Computed properties of AcMnTeO6 (P312)

AcMnTeO6 was derived from AcCoTeO6 (P312) by replacing Co by Mn.

VASP relaxed the cell in r2SCAN, with PBE PAW potentials (O, Mn_pv, Te, Ac), a 520 eV cutoff, Gaussian smearing of 0.1 eV. A copy was also relaxed with PBEsol (VASP).

Computing times, on virtual CPUs of a shared Intel Xeon server
Method | k-points | One run
r2SCAN (VASP) | 7×7×6 | 4.8 min on 6 CPUs
PBEsol (VASP) | 7×7×6 | 3.1 min on 2 CPUs
r2SCAN+rVV10 (VASP) | 7×7×6 | 8.1 min on 4 CPUs
TASK (VASP) | 7×7×6 | 4.8 min on 4 CPUs
One run is the wall time to compute the 9-atom cell from scratch, at fixed geometry with those k-points, plus any analysis of its bands, orbitals and charges, which differs between methods.

A machine-learned potential finds that this structure, once disturbed, distorts and gains at least 18 meV per atom. r2SCAN often misses the gap of magnetic compounds like this one. The formation energy's elemental references include antiferromagnetic fcc Mn. The density of states is a broadened average over interpolated bands, and can be 20% or more from the value at the Fermi level itself. The spins were started parallel, and another order may lie lower.

The crystal is trigonal (P312). Its primitive cell in JSON:
{"lattice_angstrom": [[5.2369, 0.0, 0.0], [-2.6185, 4.5353, 0.0], [0.0, 0.0, 5.3639]], "species": ["O", "O", "O", "O", "O", "O", "Mn", "Te", "Ac"], "fractional": [[0.3463, 0.0517, 0.7958], [0.9483, 0.2946, 0.7958], [0.7054, 0.6537, 0.7958], [0.9483, 0.6537, 0.2042], [0.7054, 0.0517, 0.2042], [0.3463, 0.2946, 0.2042], [0.0, 0.0, 0.0], [0.6667, 0.3333, 0.0], [0.3333, 0.6667, 0.5]]}

Property | Method and value
Formation energy (eV/atom) | r2SCAN gives −2.279, PBEsol gives −2.053
Spin moment per atom (μB) | r2SCAN gives 0.44, PBEsol gives 0.44
Volume per atom (Å³) | r2SCAN gives 14.16, PBEsol gives 14.00
Density of states at E_F (states/eV per atom) | r2SCAN gives 0.43, PBEsol gives 0.47

It has no band gap in r2SCAN, and the states at the Fermi level are mainly Mn d and O p. LDA+SOC in the program VASP disagrees on the spin moment per atom, giving 0.25 μB. The hybrid HSE06 in the program VASP has no result, as it failed a test of convergence.

At 0 K, r2SCAN finds a vibration that is very soft or unstable.